Relaxed structures: Li3Ga

A uniaxial stress strained Li3Ga along [111]. Positive strain is tensile. The atoms and the rest of the lattice relaxed, so that the only stress is the imposed one.

Li3Ga (Fm-3m), relaxed in PBE (GPAW):
{"group": "Fm-3m", "cell": {"a": 6.381}, "sites": [["Ga", "4a", 0, 0, 0], ["Li", "4b", 0, 0, 0.5], ["Li", "8c", 0.25, 0.25, 0.25]]}

Li3Ga (Fm-3m), -1% uniaxial strain along [111], relaxed in PBE (GPAW):
{"group": "R-3m", "cell": {"a": 4.517, "c": 10.942}, "sites": [["Ga", "3a", 0, 0, 0], ["Li", "3b", 0, 0, 0.5], ["Li", "6c", 0, 0, 0.2501]]}

Li3Ga (Fm-3m), -0.5% uniaxial strain along [111], relaxed in PBE (GPAW):
{"group": "R-3m", "cell": {"a": 4.515, "c": 10.997}, "sites": [["Ga", "3a", 0, 0, 0], ["Li", "3b", 0, 0, 0.5], ["Li", "6c", 0, 0, 0.25]]}

Li3Ga (Fm-3m), +0.5% uniaxial strain along [111], relaxed in PBE (GPAW):
{"group": "R-3m", "cell": {"a": 4.509, "c": 11.107}, "sites": [["Ga", "3a", 0, 0, 0], ["Li", "3b", 0, 0, 0.5], ["Li", "6c", 0, 0, 0.25]]}

Li3Ga (Fm-3m), +1% uniaxial strain along [111], relaxed in PBE (GPAW):
{"group": "R-3m", "cell": {"a": 4.506, "c": 11.163}, "sites": [["Ga", "3a", 0, 0, 0], ["Li", "3b", 0, 0, 0.5], ["Li", "6c", 0, 0, 0.2499]]}

Li3Ga (Fm-3m), +1% uniaxial strain along [111], other dimensions held, relaxed in PBE (GPAW):
{"group": "R-3m", "cell": {"a": 4.512, "c": 11.163}, "sites": [["Ga", "3a", 0, 0, 0], ["Li", "3b", 0, 0, 0.5], ["Li", "6c", 0, 0, 0.2499]]}
